Relaxed structures from a DFT study of Ru on Zr's site in ZrO2 (Pca21)

They can include metastable forms and reference structures, such as a clean host or a free molecule. Learned potentials proposed many of the starting structures, and made any amorphous part.

A periodic cell (O64RuZr31, charge +3, atomic moments summing to 0.9 μB), relaxed in r2SCAN:
96
Lattice="10.5722 0 0 5.2861 -10.1442 0 5.2861 0 -10.1948" pbc="T T T"
Zr 16.022 -8.944 -10.163
Zr 13.441 -6.19 -10.16
Ru 10.965 -8.899 -10.057
Zr 18.56 -6.244 -10.114
Zr 8.165 -1.279 -10.126
O 20.169 -9.917 -9.158
O 14.758 -9.993 -8.889
O 12.004 -5.272 -8.878
O 17.279 -5.22 -8.888
O 9.354 -4.869 -8.901
O 14.646 -4.863 -8.907
O 6.831 -0.082 -8.928
O 12.127 -0.112 -8.872
O 11.343 -2.841 -8.465
O 11.305 -7.981 -8.449
O 16.613 -7.868 -8.406
O 8.695 -7.252 -8.374
O 13.957 -7.267 -8.39
O 6.068 -2.812 -8.426
O 13.975 -2.135 -8.378
O 8.702 -2.183 -8.344
Zr 5.164 -1.175 -7.672
Zr 13.189 -8.957 -7.586
Zr 18.325 -8.87 -7.579
Zr 10.402 -6.167 -7.589
Zr 15.699 -6.227 -7.604
Zr 7.778 -3.862 -7.62
Zr 13.067 -3.838 -7.632
Zr 10.508 -1.194 -7.607
O 9.174 -9.936 -6.458
O 14.478 -9.957 -6.353
O 6.507 -5.232 -6.355
O 9.164 -4.879 -6.365
O 14.424 -4.872 -6.356
O 6.544 -0.173 -6.397
O 11.788 -5.21 -6.334
O 11.802 -0.144 -6.299
O 12.48 -7.912 -5.888
O 9.843 -7.273 -5.861
O 12.484 -2.819 -5.869
O 4.582 -2.158 -5.862
O 7.196 -7.923 -5.801
O 15.134 -7.271 -5.822
O 7.213 -2.872 -5.836
O 9.87 -2.192 -5.843
Zr 10.742 -8.965 -5.126
Zr 8.102 -6.239 -5.095
Zr 13.364 -6.243 -5.087
Zr 5.437 -3.841 -5.105
Zr 8.095 -1.183 -5.115
Zr 13.382 -1.16 -5.105
Zr 16.007 -8.946 -5.04
Zr 10.742 -3.848 -5.046
O 14.626 -9.969 -3.848
O 9.338 -9.938 -3.841
O 6.695 -5.266 -3.819
O 12.021 -5.256 -3.788
O 9.36 -4.919 -3.821
O 14.64 -4.867 -3.825
O 6.687 -0.215 -3.831
O 11.995 -0.211 -3.707
O 8.675 -2.263 -3.357
O 11.277 -7.939 -3.332
O 8.627 -7.268 -3.273
O 13.973 -7.288 -3.273
O 6.007 -2.892 -3.276
O 3.365 -2.224 -3.34
O 6.012 -7.953 -3.211
O 11.297 -2.898 -3.244
Zr 5.143 -6.213 -2.661
Zr 13.021 -8.983 -2.576
Zr 7.796 -8.95 -2.567
Zr 10.428 -6.262 -2.554
Zr 7.778 -3.901 -2.572
Zr 5.095 -1.204 -2.566
Zr 13.063 -3.889 -2.533
Zr 10.312 -1.202 -2.536
O 8.885 -0.051 -1.433
O 9.011 -10.036 -1.253
O 9.156 -4.882 -1.269
O 6.504 -5.404 -1.24
O 11.774 -5.257 -1.239
O 3.875 -5.107 -1.25
O 6.352 -0.178 -1.234
O 0.98 -0.034 -1.105
O 12.551 -7.936 -0.753
O 9.826 -7.302 -0.766
O 1.926 -2.857 -0.755
O 7.208 -2.941 -0.771
O 4.542 -2.309 -0.785
O 9.843 -2.219 -0.737
O 7.235 -8.024 -0.589
O 4.63 -7.691 -0.546
Zr 5.465 -3.947 -0.011
Zr 10.73 -3.868 -0.017
Zr 8.031 -1.23 -0.029

A periodic cell (O64RuZr31, charge +3, atomic moments summing to 0.9 μB), relaxed in r2SCAN:
96
Lattice="10.5722 0 0 5.2861 -10.1442 0 5.2861 0 -10.1948" pbc="T T T"
Ru 10.81 -8.954 -10.16
Zr 13.376 -6.217 -10.19
Zr 8.119 -1.228 -10.186
Zr 18.546 -6.217 -10.14
O 20.082 -9.918 -9.094
O 6.725 -0.1 -8.979
O 14.692 -9.968 -8.925
O 11.965 -5.258 -8.914
O 17.242 -5.212 -8.919
O 9.32 -4.861 -8.929
O 14.603 -4.869 -8.939
O 12.068 -0.117 -8.907
O 11.227 -7.979 -8.559
O 16.55 -7.88 -8.426
O 13.893 -7.257 -8.406
O 8.62 -7.228 -8.364
O 11.267 -2.851 -8.44
O 5.996 -2.831 -8.423
O 8.626 -2.15 -8.373
O 13.914 -2.126 -8.407
Zr 7.742 -3.848 -7.65
Zr 13.025 -3.839 -7.669
Zr 5.122 -1.173 -7.672
Zr 13.101 -8.958 -7.65
Zr 18.282 -8.876 -7.6
Zr 10.374 -6.188 -7.64
Zr 15.658 -6.22 -7.639
Zr 10.44 -1.176 -7.631
O 9.117 -9.936 -6.449
O 14.411 -9.934 -6.379
O 6.472 -5.226 -6.383
O 11.754 -5.209 -6.373
O 9.132 -4.868 -6.395
O 14.386 -4.863 -6.387
O 6.496 -0.161 -6.419
O 11.748 -0.134 -6.331
O 12.427 -7.888 -5.948
O 9.807 -7.261 -5.88
O 12.459 -2.822 -5.883
O 4.547 -2.152 -5.867
O 7.152 -7.911 -5.82
O 15.095 -7.251 -5.844
O 7.185 -2.86 -5.85
O 9.829 -2.175 -5.846
Zr 10.706 -8.948 -5.144
Zr 15.965 -8.928 -5.069
Zr 8.069 -6.22 -5.126
Zr 13.327 -6.23 -5.126
Zr 10.713 -3.851 -5.096
Zr 5.409 -3.843 -5.13
Zr 8.058 -1.166 -5.13
Zr 13.345 -1.156 -5.12
O 9.321 -9.93 -3.856
O 14.607 -4.853 -3.855
O 6.67 -0.174 -3.857
O 14.596 -9.96 -3.841
O 6.668 -5.248 -3.842
O 11.984 -5.241 -3.822
O 9.324 -4.882 -3.842
O 11.977 -0.186 -3.753
O 11.274 -7.919 -3.344
O 8.607 -7.253 -3.3
O 13.945 -7.271 -3.303
O 5.981 -2.875 -3.296
O 11.274 -2.876 -3.285
O 3.342 -2.198 -3.334
O 8.618 -2.189 -3.302
O 5.983 -7.935 -3.246
Zr 5.118 -6.194 -2.675
Zr 7.769 -8.935 -2.579
Zr 13.018 -8.948 -2.595
Zr 10.391 -6.239 -2.576
Zr 7.748 -3.877 -2.576
Zr 13.036 -3.879 -2.559
Zr 5.088 -1.182 -2.59
Zr 10.347 -1.187 -2.576
O 9.076 -9.998 -1.284
O 14.406 -9.947 -1.315
O 6.469 -5.358 -1.269
O 11.738 -5.242 -1.266
O 3.841 -5.057 -1.283
O 9.118 -4.882 -1.288
O 6.466 -0.177 -1.285
O 1.073 -0.112 -1.164
O 12.516 -7.912 -0.772
O 9.787 -7.305 -0.783
O 1.9 -2.851 -0.771
O 7.194 -2.91 -0.755
O 4.533 -2.257 -0.796
O 9.815 -2.186 -0.775
O 7.143 -8.044 -0.65
O 4.575 -7.576 -0.527
Zr 10.722 -8.953 -0.005
Zr 5.432 -3.91 -0.028
Zr 10.69 -3.86 -0.033
Zr 8.06 -1.184 -0.044

A periodic cell (O64RuZr31, charge +2, atomic moments summing to 1.9 μB), relaxed in r2SCAN:
96
Lattice="10.5722 0 0 5.2861 -10.1442 0 5.2861 0 -10.1948" pbc="T T T"
Zr 16.023 -8.964 -10.18
Zr 13.415 -6.23 -10.17
Ru 10.919 -8.924 -10.071
Zr 18.594 -6.28 -10.125
Zr 8.139 -1.249 -10.148
O 20.06 -9.894 -9.049
O 14.714 -9.989 -8.897
O 12.005 -5.286 -8.884
O 17.29 -5.248 -8.898
O 9.357 -4.871 -8.902
O 14.65 -4.887 -8.903
O 12.071 -0.158 -8.886
O 6.764 -0.138 -8.918
O 11.297 -7.996 -8.484
O 16.609 -7.911 -8.401
O 13.945 -7.283 -8.38
O 6.038 -2.853 -8.393
O 11.319 -2.877 -8.412
O 13.958 -2.153 -8.367
O 8.681 -7.242 -8.346
O 8.673 -2.18 -8.348
Zr 5.147 -1.174 -7.672
Zr 13.158 -8.985 -7.607
Zr 18.366 -8.928 -7.629
Zr 15.707 -6.253 -7.616
Zr 10.405 -6.187 -7.602
Zr 7.774 -3.876 -7.629
Zr 13.072 -3.865 -7.631
Zr 10.483 -1.199 -7.617
O 9.17 -9.959 -6.413
O 14.47 -9.969 -6.36
O 6.509 -5.251 -6.358
O 9.167 -4.894 -6.368
O 14.427 -4.897 -6.351
O 6.538 -0.187 -6.385
O 11.796 -5.232 -6.336
O 11.812 -0.174 -6.317
O 12.491 -7.926 -5.893
O 9.866 -7.279 -5.855
O 7.222 -7.946 -5.825
O 15.147 -7.284 -5.819
O 7.23 -2.891 -5.822
O 12.509 -2.854 -5.841
O 4.589 -2.18 -5.845
O 9.879 -2.202 -5.831
Zr 10.747 -8.974 -5.112
Zr 16.034 -8.96 -5.061
Zr 8.104 -6.261 -5.099
Zr 13.378 -6.263 -5.082
Zr 5.446 -3.866 -5.1
Zr 10.754 -3.866 -5.052
Zr 8.104 -1.196 -5.106
Zr 13.395 -1.178 -5.091
O 9.361 -9.955 -3.824
O 14.646 -9.979 -3.841
O 6.712 -5.278 -3.814
O 12.032 -5.263 -3.79
O 9.37 -4.914 -3.817
O 14.661 -4.891 -3.811
O 6.71 -0.211 -3.827
O 12.017 -0.212 -3.717
O 6.024 -7.956 -3.253
O 11.295 -7.943 -3.324
O 8.644 -7.277 -3.28
O 13.974 -7.293 -3.256
O 6.018 -2.897 -3.274
O 3.375 -2.229 -3.308
O 8.671 -2.236 -3.312
O 11.306 -2.899 -3.245
Zr 13.044 -8.986 -2.565
Zr 10.431 -6.266 -2.551
Zr 5.163 -6.24 -2.615
Zr 7.782 -3.905 -2.557
Zr 5.115 -1.207 -2.559
Zr 7.796 -8.946 -2.535
Zr 13.074 -3.903 -2.525
Zr 10.357 -1.196 -2.532
O 14.286 -10.109 -1.37
O 9.079 -10.03 -1.258
O 9.157 -4.893 -1.262
O 6.509 -5.337 -1.249
O 11.779 -5.265 -1.24
O 3.873 -5.082 -1.244
O 6.427 -0.191 -1.25
O 1.072 -0.066 -1.122
O 9.826 -7.31 -0.761
O 4.556 -2.283 -0.761
O 12.521 -7.949 -0.748
O 1.933 -2.868 -0.741
O 7.222 -2.917 -0.746
O 9.857 -2.219 -0.729
O 7.218 -7.992 -0.649
O 4.634 -7.611 -0.586
Zr 5.469 -3.928 -0.001
Zr 10.731 -3.886 -0.003
Zr 8.07 -1.208 -0.017

A periodic cell (O64RuZr31, charge -3, atomic moments summing to 1 μB), relaxed in r2SCAN:
96
Lattice="10.5722 0 0 5.2861 -10.1442 0 5.2861 0 -10.1948" pbc="T T T"
Zr 16.04 -3.897 -10.177
Zr 8.108 -1.184 -10.172
Zr 13.389 -1.189 -10.161
O 14.648 -9.978 -8.935
O 19.825 -10.013 -8.901
O 11.99 -5.301 -8.908
O 17.271 -5.293 -8.902
O 9.342 -4.873 -8.92
O 14.641 -4.908 -8.911
O 11.948 -0.229 -8.939
O 6.778 -0.299 -8.841
O 16.573 -7.989 -8.36
O 13.928 -7.288 -8.382
O 11.3 -2.912 -8.357
O 13.948 -2.255 -8.366
O 8.62 -7.228 -8.32
O 5.995 -2.911 -8.339
O 8.682 -2.232 -8.321
O 11.291 -7.993 -7.946
Zr 13.003 -8.992 -7.667
Zr 18.392 -9.001 -7.719
Zr 15.703 -6.284 -7.658
Zr 10.416 -1.195 -7.664
Zr 5.142 -1.106 -7.731
Zr 10.404 -6.292 -7.619
Zr 7.762 -3.912 -7.647
Zr 13.065 -3.921 -7.647
O 14.467 -9.972 -6.397
O 9.191 -9.936 -6.366
O 6.503 -5.272 -6.358
O 14.451 -4.891 -6.37
O 11.845 -0.213 -6.412
O 11.81 -5.278 -6.342
O 9.15 -4.886 -6.349
O 6.526 -0.225 -6.335
O 7.263 -7.971 -5.843
O 15.173 -7.26 -5.834
O 7.253 -2.9 -5.8
O 12.536 -2.9 -5.807
O 4.6 -2.183 -5.824
O 9.904 -2.183 -5.803
O 9.895 -7.212 -5.706
O 12.608 -8.033 -5.642
Zr 16.059 -8.978 -5.155
Zr 10.769 -8.952 -5.115
Zr 8.09 -6.28 -5.074
Zr 13.402 -6.263 -5.083
Zr 5.462 -3.874 -5.105
Zr 10.753 -3.885 -5.074
Zr 8.112 -1.176 -5.104
Zr 13.415 -1.183 -5.115
O 14.643 -9.925 -3.863
O 11.996 -0.167 -3.882
O 9.379 -9.975 -3.837
O 12.009 -5.266 -3.804
O 6.747 -5.22 -3.815
O 9.374 -4.879 -3.803
O 14.657 -4.874 -3.823
O 6.725 -0.203 -3.81
O 6.025 -7.883 -3.387
O 8.649 -7.261 -3.254
O 6.002 -2.875 -3.264
O 11.305 -2.883 -3.258
O 3.362 -2.186 -3.267
O 8.655 -2.198 -3.297
O 11.265 -7.983 -3.219
O 13.914 -7.214 -3.24
Zr 13.075 -8.952 -2.558
Zr 5.144 -1.167 -2.55
Zr 7.748 -8.996 -2.536
Zr 5.126 -6.263 -2.523
Zr 10.409 -6.267 -2.546
Zr 7.788 -3.873 -2.544
Zr 13.051 -3.871 -2.533
Zr 10.412 -1.129 -2.508
O 14.298 -10.072 -1.333
O 9.209 -9.926 -1.27
O 11.802 -5.285 -1.264
O 6.516 -5.245 -1.27
O 9.155 -4.889 -1.267
O 3.881 -4.833 -1.274
O 1.441 -0.455 -1.333
O 6.494 -0.198 -1.272
Ru 5.49 -8.946 -1.049
O 7.258 -7.913 -0.793
O 12.528 -7.979 -0.694
O 4.549 -7.158 -0.729
O 9.886 -7.248 -0.7
O 7.231 -2.901 -0.713
O 4.605 -2.186 -0.709
O 9.888 -2.212 -0.707
O 1.987 -2.971 -0.641
Zr 10.742 -8.977 -0.021
Zr 8.09 -6.275 -0.007
Zr 13.418 -6.267 -0.003
Zr 5.449 -3.902 -0.004

A periodic cell (O64RuZr31, charge -3, atomic moments summing to 1 μB), relaxed in r2SCAN:
96
Lattice="10.5722 0 0 5.2861 -10.1442 0 5.2861 0 -10.1948" pbc="T T T"
Zr 13.287 -6.359 -10.15
Ru 11.089 -8.523 -9.767
O 14.634 -9.961 -8.973
O 19.883 -9.913 -8.954
O 11.973 -0.215 -8.968
O 11.986 -5.257 -8.867
O 17.284 -5.279 -8.91
O 9.349 -4.867 -8.931
O 14.641 -4.894 -8.899
O 6.716 -0.155 -8.938
O 16.548 -7.99 -8.355
O 6.009 -2.875 -8.371
O 11.299 -2.895 -8.367
O 8.637 -2.188 -8.366
O 13.945 -2.19 -8.365
O 8.601 -7.211 -8.287
O 13.874 -7.233 -8.274
Zr 18.372 -8.996 -7.719
Zr 15.713 -6.264 -7.653
Zr 7.78 -3.899 -7.667
Zr 10.411 -1.19 -7.705
Zr 5.135 -1.109 -7.741
Zr 13.033 -8.98 -7.622
O 11.101 -8.228 -7.556
Zr 10.422 -6.319 -7.616
Zr 13.081 -3.897 -7.648
O 9.186 -9.969 -6.402
O 14.493 -9.991 -6.423
O 6.514 -5.282 -6.362
O 9.177 -4.906 -6.386
O 14.461 -4.888 -6.357
O 6.584 -0.319 -6.366
O 11.843 -0.228 -6.446
O 11.835 -5.316 -6.34
O 9.905 -2.22 -5.851
O 7.277 -7.995 -5.833
O 15.199 -7.259 -5.817
O 7.269 -2.951 -5.795
O 12.532 -2.922 -5.812
O 4.609 -2.209 -5.843
O 12.672 -8.075 -5.576
O 9.901 -7.169 -5.619
Zr 16.055 -8.997 -5.176
Zr 10.792 -8.946 -5.192
Zr 8.096 -6.28 -5.079
Zr 13.429 -6.267 -5.057
Zr 5.466 -3.896 -5.088
Zr 10.753 -3.918 -5.088
Zr 8.133 -1.219 -5.12
Zr 13.421 -1.204 -5.15
O 9.374 -9.973 -3.887
O 14.66 -9.962 -3.892
O 11.988 -0.213 -3.929
O 6.746 -5.266 -3.788
O 12.022 -5.28 -3.802
O 9.374 -4.898 -3.81
O 14.68 -4.923 -3.806
O 6.718 -0.225 -3.844
O 5.993 -7.979 -3.366
O 6.002 -2.891 -3.268
O 11.284 -2.907 -3.261
O 3.363 -2.209 -3.305
O 8.658 -2.235 -3.316
O 11.254 -8.001 -3.217
O 8.619 -7.269 -3.235
O 13.938 -7.247 -3.182
Zr 7.735 -9.03 -2.612
Zr 13.067 -8.994 -2.584
Zr 5.137 -1.171 -2.59
Zr 5.173 -6.33 -2.486
Zr 10.385 -6.296 -2.535
Zr 7.797 -3.898 -2.525
Zr 13.057 -3.894 -2.538
Zr 10.428 -1.151 -2.53
O 14.331 -10.116 -1.423
O 1.409 -0.398 -1.428
O 9.194 -9.93 -1.319
O 11.793 -5.301 -1.27
O 3.867 -4.877 -1.28
O 9.135 -4.913 -1.256
O 6.482 -0.199 -1.301
O 6.503 -5.232 -1.24
O 7.233 -7.934 -0.93
O 12.544 -7.995 -0.693
O 9.862 -7.259 -0.657
O 1.973 -2.962 -0.679
O 7.228 -2.867 -0.722
O 4.575 -2.188 -0.745
O 9.891 -2.232 -0.724
O 4.641 -7.168 -0.646
Zr 2.787 -1.151 -0.062
Zr 10.743 -8.978 -0.042
Zr 13.43 -6.284 -0.006
Zr 5.444 -3.881 -0.003
Zr 10.741 -3.927 -0.003
Zr 8.134 -1.148 -0.033

A periodic cell (O64RuZr31, charge -3, atomic moments summing to 2.9 μB), relaxed in r2SCAN:
96
Lattice="10.5722 0 0 5.2861 -10.1442 0 5.2861 0 -10.1948" pbc="T T T"
Zr 13.325 -6.327 -10.169
Zr 16.03 -3.926 -10.194
Ru 10.978 -8.421 -9.738
O 14.634 -9.969 -8.958
O 11.968 -0.226 -8.96
O 19.864 -9.985 -8.926
O 12.002 -5.257 -8.875
O 17.287 -5.297 -8.913
O 9.353 -4.892 -8.939
O 14.649 -4.913 -8.909
O 6.741 -0.248 -8.876
O 16.558 -7.999 -8.352
O 6.001 -2.915 -8.351
O 11.3 -2.904 -8.358
O 8.658 -2.218 -8.364
O 13.95 -2.226 -8.365
O 8.642 -7.259 -8.341
O 13.875 -7.261 -8.298
Zr 18.379 -9.011 -7.716
Zr 15.713 -6.277 -7.658
Zr 7.779 -3.912 -7.669
Zr 10.411 -1.2 -7.696
Zr 5.143 -1.141 -7.718
Zr 13.04 -9.006 -7.613
O 11.139 -8.208 -7.579
Zr 10.429 -6.3 -7.614
Zr 13.083 -3.905 -7.643
O 9.191 -9.967 -6.387
O 14.49 -9.996 -6.409
O 6.519 -5.292 -6.368
O 9.175 -4.909 -6.387
O 14.469 -4.893 -6.367
O 11.846 -0.233 -6.434
O 11.834 -5.309 -6.339
O 6.572 -0.31 -6.335
O 7.28 -7.994 -5.844
O 15.197 -7.263 -5.827
O 7.271 -2.944 -5.8
O 12.539 -2.921 -5.801
O 4.606 -2.208 -5.832
O 9.905 -2.217 -5.838
O 12.669 -8.077 -5.588
O 9.901 -7.176 -5.638
Zr 16.06 -8.994 -5.168
Zr 10.792 -8.947 -5.174
Zr 8.098 -6.287 -5.078
Zr 13.419 -6.27 -5.074
Zr 5.475 -3.896 -5.102
Zr 10.754 -3.912 -5.084
Zr 8.131 -1.216 -5.102
Zr 13.421 -1.197 -5.134
O 9.378 -9.967 -3.869
O 14.67 -9.959 -3.876
O 11.995 -0.201 -3.911
O 12.018 -5.273 -3.805
O 6.748 -5.248 -3.806
O 9.374 -4.893 -3.811
O 14.667 -4.902 -3.826
O 6.729 -0.215 -3.821
O 6.007 -7.959 -3.378
O 5.999 -2.884 -3.272
O 11.282 -2.896 -3.258
O 3.36 -2.193 -3.286
O 8.659 -2.231 -3.305
O 11.258 -7.996 -3.223
O 8.632 -7.264 -3.245
O 13.927 -7.243 -3.242
Zr 7.737 -9.011 -2.592
Zr 13.077 -8.98 -2.572
Zr 5.141 -1.165 -2.576
Zr 5.148 -6.304 -2.534
Zr 10.395 -6.296 -2.545
Zr 7.789 -3.893 -2.531
Zr 13.053 -3.883 -2.543
Zr 10.433 -1.142 -2.511
O 14.328 -10.117 -1.408
O 1.395 -0.362 -1.399
O 9.191 -9.918 -1.304
O 11.8 -5.294 -1.274
O 6.491 -5.238 -1.251
O 9.138 -4.906 -1.262
O 3.871 -4.833 -1.287
O 6.485 -0.194 -1.289
O 7.246 -7.888 -0.926
O 4.525 -7.197 -0.818
O 12.523 -7.99 -0.702
O 9.882 -7.248 -0.662
O 1.965 -2.951 -0.674
O 7.225 -2.879 -0.721
O 4.583 -2.172 -0.729
O 9.893 -2.235 -0.717
Zr 10.74 -8.978 -0.034
Zr 13.427 -6.272 -0.036
Zr 5.443 -3.878 -0.007
Zr 2.78 -1.152 -0.045
Zr 8.133 -1.161 -0.024

A periodic cell (O128RuZr63, charge -2), relaxed in r2SCAN:
192
Lattice="0 10.1442 10.1948 0 10.1442 -10.1948 -10.5722 10.1442 0" pbc="T T T"
O -1.194 10.357 -8.957
O -3.865 15.024 -8.925
O -6.502 15.402 -8.918
O -9.133 20.009 -8.854
O -7.22 18.095 -8.37
O -1.966 13.078 -8.303
Zr -0.176 8.993 -7.681
Zr -2.768 11.319 -7.683
Zr -5.44 14.033 -7.657
Zr -8.097 16.411 -7.641
O -1.416 10.339 -6.373
O -4.075 15.03 -6.369
O -6.718 15.396 -6.367
O -9.351 20.079 -6.343
O -0.711 7.951 -5.806
O -3.334 12.323 -5.809
O -5.984 13.024 -5.823
O -8.632 17.392 -5.8
O -3.363 17.411 -5.836
O -6.002 18.099 -5.829
O -0.703 13.076 -5.717
O -8.596 22.449 -5.72
Zr -2.468 8.958 -5.107
Zr -5.113 11.327 -5.111
Zr -7.769 14.03 -5.089
Zr -2.491 14.028 -5.086
Zr -10.418 16.392 -5.08
Zr -5.127 16.405 -5.104
Zr -7.778 19.112 -5.112
Zr -10.399 21.485 -5.113
O -1.206 5.237 -3.795
O -3.857 9.952 -3.825
O -6.496 10.322 -3.834
O -1.219 10.339 -3.827
O -9.125 15.037 -3.81
O -3.861 15.039 -3.815
O -6.496 15.407 -3.819
O -1.215 15.398 -3.805
O -9.155 20.097 -3.81
O -3.87 20.088 -3.827
O -6.515 20.483 -3.827
O -9.145 25.178 -3.798
O -1.937 7.953 -3.269
O -4.575 12.332 -3.274
O -7.208 13.024 -3.273
O -9.87 17.408 -3.261
O -4.587 17.41 -3.275
O -7.234 18.104 -3.274
O -1.925 18.064 -3.335
O -1.956 13.041 -3.23
O -9.885 22.466 -3.237
O -7.235 23.188 -3.244
Zr -5.444 8.959 -2.558
Zr -0.166 8.965 -2.558
Zr -2.806 11.324 -2.556
Zr -5.448 14.032 -2.553
Zr -8.092 16.399 -2.554
Zr -2.799 16.413 -2.551
Zr -5.464 19.107 -2.556
Zr -8.102 21.477 -2.556
Zr -0.155 3.808 -2.468
Zr -2.792 6.238 -2.548
Zr -8.122 11.318 -2.549
Zr -0.166 14.035 -2.544
O -1.594 20.301 -1.403
O -1.425 5.255 -1.254
O -4.065 9.956 -1.277
O -6.688 10.346 -1.29
O -1.428 10.33 -1.278
O -4.066 15.028 -1.268
O -9.346 15.056 -1.263
O -6.707 15.411 -1.273
O -1.431 15.399 -1.263
O -9.369 20.102 -1.269
O -4.154 20.117 -1.265
O -6.749 20.474 -1.271
O -9.357 25.17 -1.258
O -8.552 12.372 -0.78
O -0.653 2.879 -0.669
O -3.352 7.263 -0.73
O -5.997 7.955 -0.734
O -0.712 7.954 -0.722
O -3.34 12.325 -0.716
O -0.706 13.032 -0.708
O -5.957 13.055 -0.707
O -8.645 17.412 -0.719
O -3.363 17.414 -0.739
O -6.009 18.094 -0.722
O -0.708 18.066 -0.716
O -8.637 22.477 -0.712
O -3.355 22.46 -0.715
O -5.995 23.177 -0.725
O -8.627 27.541 -0.705
Zr -2.418 3.829 0.006
Zr -5.122 6.249 -0.011
Zr -7.783 9.002 -0.029
Zr -2.486 8.96 -0.011
Zr -5.13 11.334 -0.014
Zr -7.775 14.038 -0.002
Zr -2.486 14.034 -0.004
Zr -10.417 16.395 -0.002
Zr -5.12 16.402 -0.01
Zr -7.775 19.1 -0.003
Zr -2.475 19.126 -0.007
Zr -10.412 21.474 -0.007
Zr -5.141 21.479 0.001
Zr -7.768 24.184 -0.005
Zr -10.407 26.549 0.013
Ru -10.064 11.417 0.302
O -1.228 5.288 1.288
O -3.865 9.961 1.27
O -6.507 10.334 1.254
O -1.222 10.334 1.264
O -9.164 15.01 1.299
O -3.861 15.031 1.279
O -6.503 15.421 1.286
O -1.221 15.399 1.288
O -9.151 20.102 1.271
O -3.863 20.1 1.275
O -6.505 20.467 1.277
O -9.139 25.159 1.294
O -4.578 7.266 1.813
O -1.942 7.959 1.818
O -4.589 12.335 1.832
O -7.238 13.042 1.833
O -1.941 13.026 1.826
O -9.86 17.405 1.824
O -4.575 17.406 1.825
O -7.226 18.099 1.837
O -1.933 18.101 1.842
O -9.869 22.474 1.827
O -4.576 22.469 1.833
O -7.212 23.161 1.812
O -9.877 27.528 1.851
O -9.949 12.294 2.182
Zr -2.817 6.248 2.532
Zr -5.463 8.965 2.531
Zr -0.168 8.959 2.53
Zr -8.125 11.338 2.542
Zr -2.813 11.329 2.541
Zr -5.458 14.037 2.546
Zr -0.162 14.033 2.55
Zr -5.441 19.105 2.542
Zr -8.088 21.472 2.536
Zr -0.189 3.925 2.592
Zr -8.097 16.397 2.554
Zr -2.801 16.401 2.551
O -1.441 5.277 3.847
O -4.075 9.959 3.816
O -6.71 10.33 3.812
O -1.427 10.325 3.802
O -4.072 15.028 3.827
O -6.713 15.409 3.832
O -1.431 15.398 3.84
O -9.349 20.096 3.807
O -4.054 20.097 3.818
O -6.704 20.477 3.817
O -9.367 25.167 3.841
O -9.356 15.042 3.858
O -0.703 7.954 4.348
O -8.626 22.48 4.349
O -3.349 12.328 4.377
O -5.989 13.037 4.379
O -0.715 13.015 4.359
O -8.634 17.41 4.383
O -3.352 17.405 4.375
O -5.986 18.099 4.373
Zr -2.477 8.955 5.086
Zr -5.131 11.326 5.084
Zr -7.767 14.039 5.114
Zr -2.469 14.023 5.11
Zr -10.416 16.423 5.13
Zr -5.121 16.398 5.096
Zr -7.763 19.112 5.089
Zr -10.406 21.461 5.07
O -1.214 10.34 6.334
O -9.153 20.098 6.349
O -3.854 15.028 6.372
O -6.497 15.406 6.379
O -4.604 12.335 6.91
O -1.941 13.016 6.935
O -9.867 17.416 6.942
O -4.574 17.4 6.922
O -7.219 18.1 6.918
O -9.85 22.485 6.863
Zr -2.815 11.306 7.646
Zr -5.442 14.034 7.645
Zr -0.169 9.015 7.689
Zr -8.101 16.416 7.658
O -4.064 15.028 8.915
O -6.711 15.406 8.926
O -9.332 20.09 8.903
